Relaxed structures: HfPdIn2

One point defect at a time was put into HfPdIn2: In-on-Pd antisite; Hf interstitial. The perfect cell has 32 atoms. Its lattice was held, and the atoms relaxed.

HfPdIn2 (P4/mmm), relaxed in PBEsol:
{"group": "P4/mmm", "cell": {"a": 3.158, "c": 7.605}, "sites": [["Hf", "1a", 0, 0, 0], ["In", "2h", 0.5, 0.5, 0.2767], ["Pd", "1b", 0, 0, 0.5]]}

A neutral In-on-Pd antisite in HfPdIn2 (P4/mmm), 32-atom cell, relaxed in r2SCAN:
{"group": "I4/mmm", "cell": {"a": 8.982, "c": 15.364}, "sites": [["Hf", "4d", 0, 0.5, 0.25], ["Hf", "4e", 0, 0, 0.2473], ["Hf", "8f", 0.25, 0.25, 0.25], ["In", "2b", 0, 0, 0.5], ["In", "16n", 0, 0.2488, 0.1095], ["In", "16n", 0, 0.2592, 0.3832], ["Pd", "2a", 0, 0, 0], ["Pd", "4c", 0, 0.5, 0], ["Pd", "8h", 0.2415, 0.2415, 0.5]]}

A neutral In-on-Pd antisite in HfPdIn2 (P4/mmm), 32-atom cell, relaxed in PBEsol:
{"group": "I4/mmm", "cell": {"a": 8.931, "c": 15.211}, "sites": [["Hf", "4d", 0, 0.5, 0.25], ["Hf", "4e", 0, 0, 0.2474], ["Hf", "8f", 0.25, 0.25, 0.25], ["In", "2b", 0, 0, 0.5], ["In", "16n", 0, 0.2487, 0.11], ["In", "16n", 0, 0.2592, 0.3831], ["Pd", "2a", 0, 0, 0], ["Pd", "4c", 0, 0.5, 0], ["Pd", "8h", 0.2424, 0.2424, 0.5]]}

A neutral Hf interstitial in HfPdIn2 (P4/mmm), 32-atom cell, relaxed in r2SCAN:
33
Lattice="6.3511 6.3511 0 6.3511 -6.3511 0 6.3511 0 -7.6822" pbc="T T T"
Hf 9.604 -3.268 -7.64
Hf 12.795 -0.077 -7.64
Hf 15.839 0.039 -7.567
Hf 12.649 -3.122 -7.513
Hf 9.806 -0.279 -7.485
Hf 9.841 3.312 -7.227
Hf 12.565 6.037 -7.227
Hf 8.005 1.522 -5.494
In 14.377 1.501 -5.509
In 11.181 -4.662 -5.398
In 14.189 -1.655 -5.398
In 8.232 -1.581 -5.421
In 11.108 1.295 -5.421
In 11.218 -1.691 -5.329
Pd 12.279 3.599 -5.305
In 10.526 5.352 -5.023
Pd 6.487 -0.06 -3.822
Pd 9.587 3.04 -3.822
Pd 9.647 -3.161 -3.587
Pd 9.645 -0.118 -3.607
Pd 12.688 -0.12 -3.587
Pd 6.421 3.105 -3.628
Pd 9.128 -5.952 -3.244
In 6.941 -3.766 -3.166
In 4.814 -1.639 -2.111
In 8.028 1.499 -2.127
In 4.83 1.513 -1.951
In 8.014 4.697 -1.951
In 11.201 -1.674 -1.858
In 8.093 -1.583 -1.87
In 11.11 1.433 -1.87
In 8.094 -4.918 -0.994
Hf 6.556 2.971 -0.045

A neutral Hf interstitial in HfPdIn2 (P4/mmm), 32-atom cell, relaxed in PBEsol:
33
Lattice="6.3152 6.3152 0 6.3152 -6.3152 0 6.3152 0 -7.6055" pbc="T T T"
Hf 9.548 -3.257 -7.576
Hf 12.73 -0.075 -7.576
Hf 12.56 -3.087 -7.452
Hf 15.751 0.037 -7.499
Hf 9.771 -0.298 -7.424
Hf 9.802 3.311 -7.141
Hf 12.477 5.986 -7.141
Hf 7.966 1.507 -5.452
In 14.294 1.494 -5.46
In 11.126 -4.628 -5.355
In 14.101 -1.653 -5.355
In 8.186 -1.589 -5.384
In 11.061 1.287 -5.384
In 11.155 -1.683 -5.278
Pd 12.184 3.604 -5.209
In 10.433 5.355 -4.954
Pd 6.461 -0.061 -3.794
Pd 9.533 3.012 -3.794
Pd 9.602 -3.142 -3.552
Pd 9.591 -0.118 -3.583
Pd 12.615 -0.129 -3.552
Pd 6.391 3.082 -3.59
Pd 9.045 -5.887 -3.184
In 6.924 -3.766 -3.118
In 4.792 -1.634 -2.119
In 7.984 1.489 -2.103
In 8.048 -1.577 -1.856
In 11.05 1.425 -1.856
In 4.803 1.504 -1.928
In 7.969 4.67 -1.928
In 11.141 -1.668 -1.84
In 8.045 -4.888 -0.929
Hf 6.518 2.955 -0.03
